Relaxed structures: MoReS4

In MoReS4 at 6 GPa, every Mo atom was replaced by Ta or W. Each began in the structure of MoReS4, and the atoms and the lattice relaxed at 6 GPa within its symmetry.

TaReS4 (P-3m1), at 6 GPa, relaxed in PBE+D3(BJ) (GPAW):
{"group": "P-3m1", "cell": {"a": 3.182, "c": 22.413}, "sites": [["Re", "2d", "1/3", "2/3", 0.1228], ["S", "2d", "1/3", "2/3", 0.3008], ["S", "2d", "1/3", "2/3", 0.4431], ["S", "2d", "1/3", "2/3", 0.8097], ["S", "2d", "1/3", "2/3", 0.9456], ["Ta", "2d", "1/3", "2/3", 0.6276]]}

WReS4 (P-3m1), at 6 GPa, relaxed in PBE+D3(BJ) (GPAW):
{"group": "P-3m1", "cell": {"a": 3.086, "c": 22.942}, "sites": [["Re", "2d", "1/3", "2/3", 0.124], ["S", "2d", "1/3", "2/3", 0.3045], ["S", "2d", "1/3", "2/3", 0.4432], ["S", "2d", "1/3", "2/3", 0.808], ["S", "2d", "1/3", "2/3", 0.9463], ["W", "2d", "1/3", "2/3", 0.6261]]}
